Relaxed structures: SrMg2PtGe

Films of SrMg2PtGe with (100) faces were cut to different thicknesses. Each has the bulk's composition, and bare surfaces. Indices refer to the conventional cell of the ordered crystal (I4mm). The in-plane lattice was held at the bulk's, and all atoms relaxed.

SrMg2PtGe (I4mm), relaxed in PBEsol (our DFT code):
{"group": "I4mm", "cell": {"a": 4.417, "c": 11.344}, "sites": [["Ge", "2a", 0, 0, 0.3977], ["Mg", "4b", 0, 0.5, 0.2495], ["Pt", "2a", 0, 0, 0.614], ["Sr", "2a", 0, 0, 0.9987]]}

SrMg2PtGe (I4mm), relaxed in SG4 (VASP):
{"group": "I4mm", "cell": {"a": 4.421, "c": 11.34}, "sites": [["Ge", "2a", 0, 0, 0.3977], ["Mg", "4b", 0, 0.5, 0.2495], ["Pt", "2a", 0, 0, 0.6138], ["Sr", "2a", 0, 0, 0.9988]]}

The (100) surface of SrMg2PtGe (I4mm), 4.4 Å film, relaxed in r2SCAN (our DFT code):
10
Lattice="11.3426 0 0 0 4.4511 0 0 0 15.2088" pbc="T T F"
Mg 9.09 0 5.963
Sr 5.199 2.226 6.253
Ge 10.515 2.226 6.576
Mg 2.434 0 7.364
Pt 6.896 0 7.401
Pt 1.225 2.226 7.808
Mg 8.106 2.226 7.845
Ge 4.844 0 8.633
Sr 10.87 0 8.955
Mg 3.419 2.226 9.246

The (100) surface of SrMg2PtGe (I4mm), 4.4 Å film, relaxed in PBEsol (our DFT code):
10
Lattice="11.3441 0 0 0 4.4175 0 0 0 15.2088" pbc="T T F"
Mg 9.016 0 5.965
Sr 5.263 2.209 6.32
Ge 10.5 2.209 6.527
Mg 2.462 0 7.248
Pt 6.898 0 7.493
Pt 1.225 2.209 7.716
Mg 8.134 2.209 7.961
Ge 4.828 0 8.682
Sr 10.935 0 8.889
Mg 3.344 2.209 9.243

The (100) surface of SrMg2PtGe (I4mm), 4.4 Å film, relaxed in SG4 (VASP):
10
Lattice="11.3414 0 0 0 4.4201 0 0 0 15.2088" pbc="T T F"
Mg 8.934 0 6.024
Sr 5.328 2.21 6.383
Ge 10.451 2.21 6.47
Mg 2.507 0 7.14
Pt 1.241 2.21 7.535
Pt 6.911 0 7.673
Mg 8.177 2.21 8.069
Ge 4.78 0 8.739
Sr 10.998 0 8.826
Mg 3.263 2.21 9.185

The (100) surface of SrMg2PtGe (I4mm), 6.6 Å film, relaxed in r2SCAN (our DFT code):
15
Lattice="11.3426 0 0 0 4.4511 0 0 0 17.4175" pbc="T T F"
Mg 2.682 0 6.301
Pt 1.329 2.226 6.556
Sr 5.566 2.226 6.694
Mg 8.741 0 6.801
Ge 10.274 2.226 6.874
Sr 0.271 0 8.709
Ge 4.33 0 8.709
Pt 6.835 0 8.709
Mg 2.782 2.226 8.709
Mg 8.316 2.226 8.709
Ge 10.274 2.226 10.543
Mg 8.741 0 10.616
Sr 5.566 2.226 10.723
Pt 1.329 2.226 10.861
Mg 2.682 0 11.117

The (100) surface of SrMg2PtGe (I4mm), 6.6 Å film, relaxed in PBEsol (our DFT code):
15
Lattice="11.3441 0 0 0 4.4175 0 0 0 17.4175" pbc="T T F"
Mg 2.701 0 6.286
Pt 1.327 2.209 6.583
Sr 5.556 2.209 6.72
Mg 8.722 0 6.834
Ge 10.291 2.209 6.951
Sr 0.341 0 8.709
Ge 4.328 0 8.709
Pt 6.802 0 8.709
Mg 2.8 2.209 8.709
Mg 8.262 2.209 8.709
Ge 10.291 2.209 10.466
Mg 8.722 0 10.583
Sr 5.556 2.209 10.697
Pt 1.327 2.209 10.834
Mg 2.701 0 11.131

The (100) surface of SrMg2PtGe (I4mm), 6.6 Å film, relaxed in SG4 (VASP):
15
Lattice="11.3414 0 0 0 4.4201 0 0 0 17.4175" pbc="T T F"
Mg 2.712 0 6.304
Pt 1.325 2.21 6.572
Sr 5.555 2.21 6.7
Mg 8.723 0 6.859
Ge 10.291 2.21 6.973
Sr 0.357 0 8.709
Ge 4.318 0 8.709
Pt 6.784 0 8.709
Mg 2.796 2.21 8.709
Mg 8.242 2.21 8.709
Ge 10.291 2.21 10.445
Mg 8.723 0 10.558
Sr 5.555 2.21 10.718
Pt 1.325 2.21 10.846
Mg 2.712 0 11.113

The (100) surface of SrMg2PtGe (I4mm), 8.8 Å film, relaxed in r2SCAN (our DFT code):
20
Lattice="11.3426 0 0 0 4.4511 0 0 0 19.6263" pbc="T T F"
Mg 2.543 0 6.476
Mg 8.752 0 6.518
Ge 10.155 2.226 6.538
Sr 5.734 2.226 6.64
Pt 1.217 2.226 6.679
Ge 4.495 0 8.493
Pt 7.015 0 8.57
Mg 2.798 2.226 8.737
Mg 8.549 2.226 8.745
Sr 11.339 0 8.827
Sr 5.668 2.226 10.799
Mg 2.878 0 10.881
Mg 8.469 0 10.889
Pt 1.343 2.226 11.056
Ge 10.167 2.226 11.133
Pt 6.888 0 12.947
Sr 0.063 0 12.986
Ge 4.484 0 13.088
Mg 3.08 2.226 13.109
Mg 8.215 2.226 13.15

The (100) surface of SrMg2PtGe (I4mm), 8.8 Å film, relaxed in PBEsol (our DFT code):
20
Lattice="11.3441 0 0 0 4.4175 0 0 0 19.6263" pbc="T T F"
Mg 2.571 0 6.501
Mg 8.711 0 6.501
Ge 10.192 2.209 6.506
Pt 1.23 2.209 6.723
Sr 5.703 2.209 6.686
Ge 4.499 0 8.547
Pt 6.991 0 8.554
Mg 8.545 2.209 8.71
Sr 0.017 0 8.812
Mg 2.803 2.209 8.789
Mg 8.475 0 10.837
Sr 5.689 2.209 10.814
Mg 2.873 0 10.917
Pt 1.319 2.209 11.072
Ge 10.171 2.209 11.079
Sr 0.031 0 12.94
Pt 6.902 0 12.903
Ge 4.52 0 13.121
Mg 3.039 2.209 13.125
Mg 8.243 2.209 13.125

The (100) surface of SrMg2PtGe (I4mm), 8.8 Å film, relaxed in SG4 (VASP):
20
Lattice="11.3414 0 0 0 4.4201 0 0 0 19.6263" pbc="T T F"
Mg 2.584 0 6.512
Mg 8.705 0 6.513
Ge 10.188 2.21 6.504
Pt 1.233 2.21 6.697
Sr 5.7 2.21 6.667
Ge 4.501 0 8.554
Pt 6.985 0 8.564
Mg 8.54 2.21 8.714
Sr 0.014 0 8.808
Mg 2.8 2.21 8.778
Mg 8.47 0 10.848
Sr 5.685 2.21 10.818
Mg 2.869 0 10.912
Pt 1.314 2.21 11.063
Ge 10.172 2.21 11.073
Pt 6.904 0 12.929
Sr 0.029 0 12.959
Ge 4.517 0 13.122
Mg 3.034 2.21 13.114
Mg 8.255 2.21 13.114
